Relaxed structures: RbIn4I5

The outermost plane of In on both faces of a (100) film of RbIn4I5 was replaced by Li, Au or Tl. The film has 20 atoms in its cell. They relaxed, at the in-plane lattice that an earlier step gave it.

A (100) film of RbIn4I5, about 11 Å thick ({310} on the underlying cubic axes), relaxed in PBEsol (our DFT code):
20
Lattice="6.9085 0 0 0 10.9208 0 0 0 22.8504" pbc="T T F"
In 3.454 1.017 6.672
I 0 1.049 6.765
I 3.454 8.94 7.612
In 0 8.868 7.729
Rb 3.454 5.485 8.497
I 0 5.422 8.755
I 3.454 2.098 9.681
In 0 2.223 9.785
I 0 9.812 10.853
In 3.454 9.819 10.958
In 0 6.563 11.892
I 3.454 6.57 11.997
In 3.454 3.238 13.066
I 0 3.363 13.169
I 3.454 0.039 14.095
Rb 0 10.896 14.353
In 3.454 7.513 15.121
I 0 7.441 15.238
I 3.454 4.411 16.086
In 0 4.443 16.178

A (100) film of RbIn4I5, about 11 Å thick ({310} on the underlying cubic axes), relaxed in r2SCAN (VASP):
20
Lattice="6.9085 0 0 0 10.9208 0 0 0 22.8504" pbc="T T F"
In 3.454 1.253 6.398
I 0 1.223 6.678
I 3.454 9.127 7.306
In 0 8.996 7.479
Rb 3.454 5.702 8.476
I 0 5.49 8.806
I 3.454 2.2 9.477
In 0 2.27 9.778
I 0 9.752 10.731
In 3.454 9.871 10.846
In 0 6.51 12.005
I 3.454 6.629 12.12
In 3.454 3.19 13.073
I 0 3.26 13.374
I 3.454 10.891 14.045
Rb 0 10.679 14.375
In 3.454 7.386 15.371
I 0 7.254 15.544
I 3.454 4.237 16.173
In 0 4.208 16.452

A (100) film of RbIn4I5, about 11 Å thick ({310} on the underlying cubic axes), relaxed in LDA (SIESTA):
20
Lattice="6.9085 0 0 0 10.9208 0 0 0 22.8504" pbc="T T F"
In 3.454 0.874 6.79
I 0 0.911 6.878
I 3.454 8.829 7.821
In 0 8.765 7.874
Rb 3.454 5.387 8.544
I 0 5.302 8.722
I 3.454 2.063 9.736
In 0 2.172 9.836
I 0 9.809 10.945
In 3.454 9.828 11.046
In 0 6.553 11.805
I 3.454 6.573 11.906
In 3.454 3.289 13.014
I 0 3.398 13.114
I 3.454 0.158 14.128
Rb 0 0.073 14.307
I 0 7.553 15.03
In 3.454 7.616 14.976
I 3.454 4.549 15.972
In 0 4.587 16.061

A (100) film of RbIn4I5, about 11 Å thick ({310} on the underlying cubic axes), with Li for the outermost In, relaxed in PBEsol (our DFT code):
20
Lattice="6.9085 0 0 0 10.9208 0 0 0 22.5075" pbc="T T F"
I 0 1.026 6.641
Li 3.454 0.655 7.161
I 3.454 8.939 7.264
In 0 8.857 7.454
Rb 3.454 5.567 8.4
I 0 5.419 8.686
I 3.454 2.122 9.378
In 0 2.187 9.591
I 0 9.744 10.611
In 3.454 9.823 10.724
In 0 6.558 11.783
I 3.454 6.637 11.897
In 3.454 3.274 12.917
I 0 3.339 13.129
I 3.454 0.042 13.822
Rb 0 10.814 14.108
In 3.454 7.524 15.053
I 0 7.442 15.243
Li 0 4.805 15.346
I 3.454 4.435 15.867

A (100) film of RbIn4I5, about 11 Å thick ({310} on the underlying cubic axes), with Li for the outermost In, relaxed in LDA (SIESTA):
20
Lattice="6.9085 0 0 0 10.9208 0 0 0 22.5075" pbc="T T F"
I 0 0.903 6.765
Li 3.454 0.576 7.214
I 3.454 8.834 7.494
In 0 8.759 7.639
Rb 3.454 5.455 8.419
I 0 5.316 8.646
I 3.454 2.087 9.436
In 0 2.151 9.663
I 0 9.755 10.73
In 3.454 9.836 10.799
In 0 6.545 11.709
I 3.454 6.626 11.778
In 3.454 3.31 12.844
I 0 3.373 13.072
I 3.454 0.145 13.862
Rb 0 0.005 14.088
In 3.454 7.622 14.868
I 0 7.547 15.013
Li 0 4.885 15.294
I 3.454 4.558 15.743

A (100) film of RbIn4I5, about 11 Å thick ({310} on the underlying cubic axes), with Au for the outermost In, relaxed in PBEsol (our DFT code):
20
Lattice="6.9085 0 0 0 10.9208 0 0 0 22.5075" pbc="T T F"
I 0 1.216 6.614
I 3.454 8.997 6.574
In 0 9.205 7.377
Rb 3.454 5.7 8.143
Au 3.454 0.065 8.213
I 0 5.499 8.854
In 0 2.19 9.54
I 3.454 2.325 9.476
I 0 9.827 10.725
In 3.454 9.675 10.759
In 0 6.707 11.749
I 3.454 6.555 11.783
I 0 3.136 13.032
In 3.454 3.27 12.967
I 3.454 10.882 13.654
Au 0 5.395 14.294
Rb 0 10.682 14.365
In 3.454 7.177 15.13
I 3.454 4.244 15.893
I 0 7.384 15.934

A (100) film of RbIn4I5, about 11 Å thick ({310} on the underlying cubic axes), with Au for the outermost In, relaxed in r2SCAN (VASP):
20
Lattice="6.9085 0 0 0 10.9208 0 0 0 22.5075" pbc="T T F"
I 3.454 9.092 6.294
I 0 1.468 6.488
In 0 9.423 7.223
Au 3.454 0.099 8.029
Rb 3.454 5.798 8.031
I 0 5.672 8.935
I 3.454 2.344 9.35
In 0 2.308 9.506
In 3.454 9.619 10.605
I 0 9.884 10.698
I 3.454 6.497 11.809
In 0 6.762 11.902
In 3.454 3.152 13.002
I 0 3.117 13.158
I 3.454 10.71 13.573
Au 0 5.361 14.479
Rb 0 10.583 14.476
In 3.454 6.958 15.285
I 3.454 3.992 16.02
I 0 7.289 16.213

A (100) film of RbIn4I5, about 11 Å thick ({310} on the underlying cubic axes), with Au for the outermost In, relaxed in LDA (SIESTA):
20
Lattice="6.9085 0 0 0 10.9208 0 0 0 22.5075" pbc="T T F"
I 3.454 8.881 6.638
I 0 0.981 6.824
In 0 8.966 7.516
Au 3.454 0.063 8.205
Rb 3.454 5.715 8.243
I 0 5.391 8.926
I 3.454 2.388 9.44
In 0 2.119 9.673
In 3.454 9.726 10.738
I 0 9.741 10.792
I 3.454 6.64 11.716
In 0 6.655 11.769
In 3.454 3.341 12.835
I 0 3.072 13.067
I 3.454 0.07 13.582
Au 0 5.397 14.303
Rb 0 10.666 14.264
In 3.454 7.415 14.992
I 3.454 4.479 15.683
I 0 7.5 15.87

A (100) film of RbIn4I5, about 11 Å thick ({310} on the underlying cubic axes), with Tl for the outermost In, relaxed in PBEsol (our DFT code):
20
Lattice="6.9085 0 0 0 10.9208 0 0 0 22.5075" pbc="T T F"
Tl 3.454 1.008 6.465
I 0 1.055 6.548
I 3.454 8.875 7.405
In 0 8.836 7.497
Rb 3.454 5.493 8.435
I 0 5.443 8.61
I 3.454 2.099 9.533
In 0 2.217 9.583
I 0 9.793 10.608
In 3.454 9.811 10.74
In 0 6.571 11.767
I 3.454 6.588 11.899
In 3.454 3.244 12.924
I 0 3.361 12.975
I 3.454 0.018 13.898
Rb 0 10.888 14.073
In 3.454 7.546 15.01
I 0 7.506 15.102
I 3.454 4.405 15.96
Tl 0 4.453 16.042

A (100) film of RbIn4I5, about 11 Å thick ({310} on the underlying cubic axes), with Tl for the outermost In, relaxed in r2SCAN (VASP):
20
Lattice="6.9085 0 0 0 10.9208 0 0 0 22.5075" pbc="T T F"
Tl 3.454 1.223 6.194
I 0 1.218 6.426
I 3.454 9.027 7.116
In 0 8.949 7.218
Rb 3.454 5.712 8.485
I 0 5.496 8.644
I 3.454 2.193 9.358
In 0 2.254 9.551
I 0 9.725 10.446
In 3.454 9.873 10.625
In 0 6.509 11.882
I 3.454 6.656 12.061
In 3.454 3.206 12.956
I 0 3.268 13.149
I 3.454 10.886 13.863
Rb 0 10.67 14.022
In 3.454 7.432 15.289
I 0 7.354 15.392
I 3.454 4.242 16.082
Tl 0 4.237 16.313

A (100) film of RbIn4I5, about 11 Å thick ({310} on the underlying cubic axes), with Tl for the outermost In, relaxed in LDA (SIESTA):
20
Lattice="6.9085 0 0 0 10.9208 0 0 0 22.5075" pbc="T T F"
Tl 3.454 0.867 6.597
I 0 0.925 6.67
I 3.454 8.777 7.625
In 0 8.752 7.671
Rb 3.454 5.384 8.432
I 0 5.33 8.569
I 3.454 2.068 9.59
In 0 2.174 9.642
I 0 9.806 10.734
In 3.454 9.817 10.842
In 0 6.564 11.666
I 3.454 6.575 11.773
In 3.454 3.287 12.866
I 0 3.392 12.917
I 3.454 0.13 13.939
Rb 0 0.077 14.076
In 3.454 7.629 14.837
I 0 7.604 14.883
I 3.454 4.536 15.838
Tl 0 4.593 15.91
